Relaxed structures: Hf5TaFe4

Films of Hf5TaFe4 with (110) faces were cut to different thicknesses. Each has the bulk's composition, and bare surfaces. The in-plane lattice was held at the bulk's, and all atoms relaxed.

The (110) surface of Hf5TaFe4 (P4/mmm), 4.4 Å film, relaxed in PBEsol:
20
Lattice="16.3371 0 0 0 4.3952 0 0 0 15.1976" pbc="T T F"
Hf 0 2.198 6.487
Hf 3.085 2.198 6.487
Hf 6.117 2.198 6.459
Hf 10.22 2.198 6.459
Hf 13.252 2.198 6.487
Fe 4.678 0 6.747
Fe 11.659 0 6.747
Fe 1.55 0 6.769
Ta 8.169 0 6.798
Fe 14.788 0 6.769
Fe 1.55 2.198 8.428
Ta 8.169 2.198 8.4
Fe 14.788 2.198 8.428
Fe 4.678 2.198 8.45
Fe 11.659 2.198 8.45
Hf 0 0 8.71
Hf 3.085 0 8.711
Hf 6.117 0 8.738
Hf 10.22 0 8.738
Hf 13.252 0 8.711

The (110) surface of Hf5TaFe4 (P4/mmm), 4.4 Å film, relaxed in r2SCAN:
20
Lattice="16.5353 0 0 0 4.4264 0 0 0 15.1976" pbc="T T F"
Hf 0 2.213 6.484
Hf 3.112 2.213 6.486
Hf 6.162 2.213 6.468
Hf 10.373 2.213 6.468
Hf 13.424 2.213 6.486
Fe 4.713 0 6.731
Fe 11.822 0 6.731
Fe 1.56 0 6.759
Ta 8.268 0 6.8
Fe 14.975 0 6.759
Fe 1.56 2.213 8.439
Ta 8.268 2.213 8.397
Fe 14.975 2.213 8.439
Fe 4.713 2.213 8.466
Fe 11.822 2.213 8.466
Hf 0 0 8.713
Hf 3.112 0 8.712
Hf 6.162 0 8.729
Hf 10.373 0 8.729
Hf 13.424 0 8.712

The (110) surface of Hf5TaFe4 (P4/mmm), 6.6 Å film, spin-polarized, relaxed in PBEsol:
30
Lattice="16.3371 0 0 0 4.3952 0 0 0 17.3952" pbc="T T F"
Hf 0 2.198 6.477
Hf 3.065 2.198 6.475
Hf 6.109 2.198 6.489
Hf 10.228 2.198 6.489
Hf 13.272 2.198 6.475
Fe 1.525 0 6.641
Fe 14.813 0 6.641
Fe 4.632 0 6.657
Fe 11.705 0 6.657
Ta 8.169 0 6.833
Hf 0 0 8.698
Hf 3.054 0 8.698
Hf 6.063 0 8.698
Hf 10.274 0 8.698
Hf 13.283 0 8.698
Fe 1.538 2.198 8.698
Fe 4.597 2.198 8.698
Ta 8.169 2.198 8.698
Fe 11.74 2.198 8.698
Fe 14.799 2.198 8.698
Ta 8.169 0 10.562
Fe 4.632 0 10.739
Fe 11.705 0 10.739
Fe 1.525 0 10.754
Fe 14.813 0 10.754
Hf 0 2.198 10.918
Hf 3.065 2.198 10.92
Hf 6.109 2.198 10.907
Hf 10.228 2.198 10.907
Hf 13.272 2.198 10.92

The (110) surface of Hf5TaFe4 (P4/mmm), 6.6 Å film, spin-polarized, relaxed in r2SCAN (doubtful):
30
Lattice="16.5353 0 0 0 4.4264 0 0 0 17.3952" pbc="T T F"
Hf 0 2.213 6.421
Hf 3.138 2.213 6.42
Hf 6.287 2.213 6.443
Hf 10.248 2.213 6.443
Hf 13.397 2.213 6.42
Fe 1.575 0 6.522
Fe 4.71 0 6.492
Fe 11.825 0 6.492
Fe 14.96 0 6.522
Ta 8.268 0 6.801
Hf 0 0 8.698
Hf 3.098 0 8.698
Hf 6.159 0 8.698
Hf 10.376 0 8.698
Hf 13.437 0 8.698
Fe 1.558 2.213 8.698
Fe 4.678 2.213 8.698
Ta 8.268 2.213 8.698
Fe 11.857 2.213 8.698
Fe 14.977 2.213 8.698
Ta 8.268 0 10.594
Fe 1.575 0 10.873
Fe 4.71 0 10.903
Fe 11.825 0 10.903
Fe 14.96 0 10.873
Hf 0 2.213 10.974
Hf 3.138 2.213 10.975
Hf 6.287 2.213 10.952
Hf 10.248 2.213 10.952
Hf 13.397 2.213 10.975

The (110) surface of Hf5TaFe4 (P4/mmm), 8.8 Å film, relaxed in PBEsol:
40
Lattice="16.3371 0 0 0 4.3952 0 0 0 19.5928" pbc="T T F"
Hf 6.099 2.198 6.443
Hf 10.238 2.198 6.443
Hf 0 2.198 6.511
Hf 3.072 2.198 6.492
Hf 13.265 2.198 6.492
Fe 1.554 0 6.713
Fe 4.691 0 6.695
Ta 8.169 0 6.683
Fe 11.646 0 6.695
Fe 14.783 0 6.713
Ta 8.169 2.198 8.528
Fe 4.686 2.198 8.65
Fe 11.651 2.198 8.65
Hf 0 0 8.701
Hf 3.102 0 8.697
Hf 6.206 0 8.691
Hf 10.131 0 8.691
Hf 13.236 0 8.697
Fe 1.565 2.198 8.677
Fe 14.772 2.198 8.677
Fe 1.565 0 10.916
Fe 4.686 0 10.943
Fe 11.651 0 10.943
Fe 14.772 0 10.916
Hf 0 2.198 10.891
Hf 3.102 2.198 10.896
Hf 6.206 2.198 10.902
Hf 10.131 2.198 10.902
Hf 13.236 2.198 10.896
Ta 8.169 0 11.065
Fe 1.554 2.198 12.879
Fe 4.691 2.198 12.897
Ta 8.169 2.198 12.909
Fe 11.646 2.198 12.897
Fe 14.783 2.198 12.879
Hf 0 0 13.082
Hf 3.072 0 13.1
Hf 6.099 0 13.149
Hf 10.238 0 13.149
Hf 13.265 0 13.1
